Tetragonal Er2GeFe2S7 from first principles

The starting structure is that of Eu2Ga2GeS7 (P-421m), with Eu replaced by Er, and Ga replaced by Fe.

Method
VASP relaxed the atoms and the lattice in PBE, with PBE PAW potentials (S, Fe_pv, Ge_d, Er_3), a 520 eV cutoff, Gaussian smearing of 0.05 eV and 3×3×4 k-points along the computed cell's own vectors. The spins are collinear and spin–orbit coupling is left out, so no moment has an orbital part. An atom's moment is the part within a sphere round it, so the atoms' moments needn't add up to the cell's. In a test, such moments on V to Ni lay typically 0.2 to 0.4 μB from measured ordered moments. In a test, a search of spin orders like the one below ended with antiparallel spins for three in four known antiferromagnets, and with parallel ones for seven in eight ferromagnets.

Computing times, on virtual CPUs of a shared Intel Xeon server
Method | k-points | Work | Runs | Total CPU time
PBE (VASP) | 3×3×4 | 1 cell of 24 atoms, relaxed | 9 | 6.8 h
A total includes any relaxation, mostly from another method's geometry, and further runs for band edges, spin states, other properties or references, whose cells and meshes can differ.

The 4f electrons of Er are frozen in the core, as in Er³⁺, so no computed moment includes theirs. By Hund's rules the free ion has 9 μB, from spin and orbit together, and a crystal's field can lower that. The PBE formation energy is against the pure elements, each relaxed by the same method. It includes the fitted corrections of Wang et al. (2021) that the Materials Project uses: −0.503 eV for each S. In a test on known compounds, such values lay typically 0.05 eV per atom from measured enthalpies, and over 0.18 in one case of ten. It doesn't show whether the crystal is stable against other compounds.

Results
Net spin moment of the 24-atom cell, without the 4f electrons of Er: PBE gives 0.00 μB
Formation energy: PBE gives −1.185 eV/atom
Volume: PBE gives 21.71 Å³ per atom

In PBE the state given has antiparallel spins that cancel, and no gap or one of under 0.1 eV. Its spins started with sizes of 5 μB on Fe. The crystal was first relaxed from a start with parallel spins, and two other patterns of signs were then tried at that geometry. The lower lay 107 meV per atom of Fe below the first state, so it was relaxed in its turn and is the one given. The first had parallel spins, with a net moment of 16.00 μB for this cell. An order that wasn't tried may lie lower. The relaxation kept the symmetry of the atoms and their starting spins. Any distortions of under 0.02 Å were then averaged out.

Structure
The crystal is tetragonal (P-421m). Its 24-atom cell in JSON:
{"lattice_angstrom": [[9.2592, 0.0, 0.0], [0.0, 9.2592, 0.0], [0.0, 0.0, 6.0762]], "species": ["S", "S", "S", "S", "S", "S", "S", "S", "S", "S", "S", "S", "S", "S", "Fe", "Fe", "Fe", "Fe", "Ge", "Ge", "Er", "Er", "Er", "Er"], "fractional": [[0.3597, 0.1403, 0.3289], [0.1403, 0.6403, 0.6711], [0.6403, 0.8597, 0.3289], [0.8597, 0.3597, 0.6711], [0.0, 0.5, 0.2044], [0.5, 0.0, 0.7956], [0.342, 0.5851, 0.2482], [0.158, 0.0851, 0.7518], [0.658, 0.4149, 0.2482], [0.842, 0.9149, 0.7518], [0.5851, 0.658, 0.7518], [0.9149, 0.158, 0.2482], [0.4149, 0.342, 0.7518], [0.0851, 0.842, 0.2482], [0.3522, 0.1478, 0.959], [0.1478, 0.6478, 0.041], [0.6478, 0.8522, 0.959], [0.8522, 0.3522, 0.041], [0.5, 0.5, 0.0], [0.0, 0.0, 0.0], [0.8484, 0.6516, 0.5237], [0.6516, 0.1516, 0.4763], [0.1516, 0.3484, 0.5237], [0.3484, 0.8484, 0.4763]]}

Spin moments in μB, without the 4f electrons of Er, in the same order of atoms:
PBE: 0.04 0.04 −0.04 −0.04 0.00 0.00 0.05 0.05 −0.05 −0.05 −0.04 −0.04 0.04 0.04 2.92 2.92 −2.92 −2.92 0.00 0.00 0.00 0.00 0.00 0.00